Relaxed structures: Cd2Zn3S3Te2

In Cd2Zn3S3Te2, every Cd atom was replaced by Be, Hg or Pb. Each began in the structure of Cd2Zn3S3Te2, and the atoms and the lattice relaxed within its symmetry.

Cd2Zn3S3Te2 (R3m), relaxed in SG4 (VASP):
{"group": "R3m", "cell": {"a": 4.092, "c": 51.091}, "sites": [["Cd", "3a", 0, 0, 0.5369], ["Cd", "3a", 0, 0, 0.9938], ["S", "3a", 0, 0, 0.0838], ["S", "3a", 0, 0, 0.2209], ["S", "3a", 0, 0, 0.9449], ["Te", "3a", 0, 0, 0.4823], ["Te", "3a", 0, 0, 0.6871], ["Zn", "3a", 0, 0, 0.1289], ["Zn", "3a", 0, 0, 0.2662], ["Zn", "3a", 0, 0, 0.7385]]}

Cd2Zn3S3Te2 (R3m), relaxed in HSE06 (our DFT code):
{"group": "R3m", "cell": {"a": 4.151, "c": 51.548}, "sites": [["Cd", "3a", 0, 0, 0.5371], ["Cd", "3a", 0, 0, 0.9942], ["S", "3a", 0, 0, 0.0839], ["S", "3a", 0, 0, 0.2207], ["S", "3a", 0, 0, 0.9453], ["Te", "3a", 0, 0, 0.4824], ["Te", "3a", 0, 0, 0.6866], ["Zn", "3a", 0, 0, 0.1292], ["Zn", "3a", 0, 0, 0.266], ["Zn", "3a", 0, 0, 0.738]]}

Be2Zn3S3Te2 (R3m), relaxed in r2SCAN (our DFT code):
{"group": "R3m", "cell": {"a": 3.886, "c": 47.83}, "sites": [["Be", "3a", 0, 0, 0.0067], ["Be", "3a", 0, 0, 0.4603], ["S", "3a", 0, 0, 0.0502], ["S", "3a", 0, 0, 0.7815], ["S", "3a", 0, 0, 0.9172], ["Te", "3a", 0, 0, 0.3214], ["Te", "3a", 0, 0, 0.5113], ["Zn", "3a", 0, 0, 0.2663], ["Zn", "3a", 0, 0, 0.7326], ["Zn", "3a", 0, 0, 0.8691]]}

Be2Zn3S3Te2 (R3m), relaxed in PBEsol (our DFT code):
{"group": "R3m", "cell": {"a": 3.854, "c": 47.511}, "sites": [["Be", "3a", 0, 0, 0.0066], ["Be", "3a", 0, 0, 0.4601], ["S", "3a", 0, 0, 0.0503], ["S", "3a", 0, 0, 0.7817], ["S", "3a", 0, 0, 0.9173], ["Te", "3a", 0, 0, 0.3215], ["Te", "3a", 0, 0, 0.511], ["Zn", "3a", 0, 0, 0.2664], ["Zn", "3a", 0, 0, 0.7327], ["Zn", "3a", 0, 0, 0.8692]]}

Be2Zn3S3Te2 (R3m), relaxed in SG4 (VASP):
{"group": "R3m", "cell": {"a": 3.848, "c": 47.499}, "sites": [["Be", "3a", 0, 0, 0.5401], ["Be", "3a", 0, 0, 0.9932], ["S", "3a", 0, 0, 0.0827], ["S", "3a", 0, 0, 0.2183], ["S", "3a", 0, 0, 0.9497], ["Te", "3a", 0, 0, 0.4892], ["Te", "3a", 0, 0, 0.6784], ["Zn", "3a", 0, 0, 0.1307], ["Zn", "3a", 0, 0, 0.2673], ["Zn", "3a", 0, 0, 0.7336]]}

Be2Zn3S3Te2 (R3m), relaxed in HSE06 (our DFT code):
{"group": "R3m", "cell": {"a": 3.891, "c": 47.982}, "sites": [["Be", "3a", 0, 0, 0.0067], ["Be", "3a", 0, 0, 0.4603], ["S", "3a", 0, 0, 0.05], ["S", "3a", 0, 0, 0.7816], ["S", "3a", 0, 0, 0.9172], ["Te", "3a", 0, 0, 0.3218], ["Te", "3a", 0, 0, 0.5109], ["Zn", "3a", 0, 0, 0.2666], ["Zn", "3a", 0, 0, 0.7327], ["Zn", "3a", 0, 0, 0.869]]}

Hg2Zn3S3Te2 (R3m), relaxed in SG4 (VASP):
{"group": "R3m", "cell": {"a": 4.105, "c": 51.179}, "sites": [["Hg", "3a", 0, 0, 0.5364], ["Hg", "3a", 0, 0, 0.9934], ["S", "3a", 0, 0, 0.084], ["S", "3a", 0, 0, 0.2212], ["S", "3a", 0, 0, 0.9448], ["Te", "3a", 0, 0, 0.4821], ["Te", "3a", 0, 0, 0.6874], ["Zn", "3a", 0, 0, 0.1291], ["Zn", "3a", 0, 0, 0.2663], ["Zn", "3a", 0, 0, 0.7387]]}

Hg2Zn3S3Te2 (R3m), relaxed in HSE06 (our DFT code):
{"group": "R3m", "cell": {"a": 4.16, "c": 51.56}, "sites": [["Hg", "3a", 0, 0, 0.5365], ["Hg", "3a", 0, 0, 0.9938], ["S", "3a", 0, 0, 0.0841], ["S", "3a", 0, 0, 0.2209], ["S", "3a", 0, 0, 0.9452], ["Te", "3a", 0, 0, 0.4823], ["Te", "3a", 0, 0, 0.6868], ["Zn", "3a", 0, 0, 0.1294], ["Zn", "3a", 0, 0, 0.2662], ["Zn", "3a", 0, 0, 0.7382]]}

Pb2Zn3S3Te2 (R3m), unstable to distortion according to a learned potential, relaxed in PBEsol (our DFT code):
{"group": "R3m", "cell": {"a": 4.015, "c": 58.964}, "sites": [["Pb", "3a", 0, 0, 0.5349], ["Pb", "3a", 0, 0, 0.9965], ["S", "3a", 0, 0, 0.0833], ["S", "3a", 0, 0, 0.2257], ["S", "3a", 0, 0, 0.9425], ["Te", "3a", 0, 0, 0.475], ["Te", "3a", 0, 0, 0.6948], ["Zn", "3a", 0, 0, 0.1233], ["Zn", "3a", 0, 0, 0.2667], ["Zn", "3a", 0, 0, 0.7408]]}

Pb2Zn3S3Te2 (R3m), unstable to distortion according to a learned potential, relaxed in SG4 (VASP):
{"group": "R3m", "cell": {"a": 4.006, "c": 59.029}, "sites": [["Pb", "3a", 0, 0, 0.5348], ["Pb", "3a", 0, 0, 0.9964], ["S", "3a", 0, 0, 0.0832], ["S", "3a", 0, 0, 0.2257], ["S", "3a", 0, 0, 0.9425], ["Te", "3a", 0, 0, 0.4751], ["Te", "3a", 0, 0, 0.6949], ["Zn", "3a", 0, 0, 0.1231], ["Zn", "3a", 0, 0, 0.2667], ["Zn", "3a", 0, 0, 0.7408]]}

Pb2Zn3S3Te2 (R3m), unstable to distortion according to a learned potential, relaxed in HSE06 (our DFT code):
{"group": "R3m", "cell": {"a": 4.095, "c": 59.425}, "sites": [["Pb", "3a", 0, 0, 0.5348], ["Pb", "3a", 0, 0, 0.9972], ["S", "3a", 0, 0, 0.0833], ["S", "3a", 0, 0, 0.2246], ["S", "3a", 0, 0, 0.942], ["Te", "3a", 0, 0, 0.4747], ["Te", "3a", 0, 0, 0.6945], ["Zn", "3a", 0, 0, 0.1243], ["Zn", "3a", 0, 0, 0.2662], ["Zn", "3a", 0, 0, 0.7418]]}

Hg2Zn3S3Te2 (R3m), held on the lattice of Cd2Zn3S3Te2, relaxed in r2SCAN (our DFT code):
{"group": "R3m", "cell": {"a": 4.133, "c": 51.402}, "sites": [["Hg", "3a", 0, 0, 0.5363], ["Hg", "3a", 0, 0, 0.9935], ["S", "3a", 0, 0, 0.0842], ["S", "3a", 0, 0, 0.2212], ["S", "3a", 0, 0, 0.9448], ["Te", "3a", 0, 0, 0.482], ["Te", "3a", 0, 0, 0.6873], ["Zn", "3a", 0, 0, 0.1292], ["Zn", "3a", 0, 0, 0.2662], ["Zn", "3a", 0, 0, 0.7385]]}

Hg2Zn3S3Te2 (R3m), held on the lattice of Cd2Zn3S3Te2, relaxed in PBEsol (our DFT code):
{"group": "R3m", "cell": {"a": 4.095, "c": 51.051}, "sites": [["Hg", "3a", 0, 0, 0.5364], ["Hg", "3a", 0, 0, 0.9933], ["S", "3a", 0, 0, 0.084], ["S", "3a", 0, 0, 0.2211], ["S", "3a", 0, 0, 0.9448], ["Te", "3a", 0, 0, 0.4822], ["Te", "3a", 0, 0, 0.6873], ["Zn", "3a", 0, 0, 0.1292], ["Zn", "3a", 0, 0, 0.2663], ["Zn", "3a", 0, 0, 0.7387]]}

Hg2Zn3S3Te2 (R3m), held on the lattice of Cd2Zn3S3Te2, relaxed in SG4 (VASP):
{"group": "R3m", "cell": {"a": 4.092, "c": 51.096}, "sites": [["Hg", "3a", 0, 0, 0.0067], ["Hg", "3a", 0, 0, 0.4637], ["S", "3a", 0, 0, 0.0552], ["S", "3a", 0, 0, 0.7788], ["S", "3a", 0, 0, 0.9161], ["Te", "3a", 0, 0, 0.3125], ["Te", "3a", 0, 0, 0.5179], ["Zn", "3a", 0, 0, 0.2612], ["Zn", "3a", 0, 0, 0.7337], ["Zn", "3a", 0, 0, 0.871]]}

Hg2Zn3S3Te2 (R3m), held on the lattice of Cd2Zn3S3Te2, relaxed in HSE06 (our DFT code):
{"group": "R3m", "cell": {"a": 4.151, "c": 51.54}, "sites": [["Hg", "3a", 0, 0, 0.5365], ["Hg", "3a", 0, 0, 0.9938], ["S", "3a", 0, 0, 0.0841], ["S", "3a", 0, 0, 0.221], ["S", "3a", 0, 0, 0.9452], ["Te", "3a", 0, 0, 0.4823], ["Te", "3a", 0, 0, 0.6868], ["Zn", "3a", 0, 0, 0.1293], ["Zn", "3a", 0, 0, 0.2662], ["Zn", "3a", 0, 0, 0.7382]]}
